Crystal record: ZrTiN2Cl2 (P2/m)

The starting structure is that of ZrNCl (R-3m), with 1/2 of the Zr replaced by Ti in one ordered arrangement.

How was it computed?
Structure relaxed by PBE+D3(BJ) in the program GPAW. Also run on that structure: the hybrid HSEsol (VASP). Relaxed separately: the machine-learned potential PET-OMAD-S+D3(BJ).

Computing times, on virtual CPUs of a shared server
Method | k-points | One run
PBE+D3(BJ) (GPAW) | 5×8×3 | 3.9 min on 8 CPUs
r2SCAN (VASP) | 5×8×3 | not given
HSEsol (VASP) | 3×5×2 | not given
PET-OMAD-S+D3(BJ) | n/a | under 1 s on 1 CPU
One run is the wall time to compute the 12-atom cell from scratch, at fixed geometry with those k-points, plus any analysis of its bands, orbitals and charges, which differs between methods.

In PBE+D3(BJ), the conduction edge lies off the points of symmetry and was only roughly located, which at times puts the electron mass 10% or more off.

Where are the atoms?
The crystal is monoclinic (P2/m). Its primitive cell in extended XYZ format, in Å:
12
Lattice="6.0261 0 -0.0032 0 3.4895 0 -2.0136 0 9.0854" pbc="T T T"
N -0.065 0 5.38
N 4.078 0 3.702
N 3.079 1.745 5.371
N 0.934 1.745 3.711
Cl 1.958 0 1.479
Cl 2.055 0 7.603
Cl 5.055 1.745 1.499
Cl -1.042 1.745 7.583
Ti -0.015 0 3.358
Ti 4.027 0 5.724
Zr 3.016 1.745 3.202
Zr 0.997 1.745 5.88

What is known of its stability?
At 0 K, PET-OMAD-S+D3(BJ) finds no imaginary vibration in a supercell of 24 atoms.

What does the calculation predict?
Property | Method and value
Band gap (eV) | PBE+D3(BJ) gives 1.06, HSEsol gives 1.90
Formation energy (eV/atom) | PBE+D3(BJ) gives −1.761, PET-OMAD-S+D3(BJ) gives −1.848
Volume per atom (Å³) | PBE+D3(BJ) gives 15.92, PET-OMAD-S+D3(BJ) gives 15.15
Bulk modulus (GPa) | PET-OMAD-S+D3(BJ) gives 65
Harmonic-mean electron mass (m_e) | PBE+D3(BJ) gives 1.316
Harmonic-mean hole mass (m_e) | PBE+D3(BJ) gives 0.85

In PBE+D3(BJ) the gap is indirect; the valence edge is mainly N p and Cl p; the conduction edge is mainly Ti d.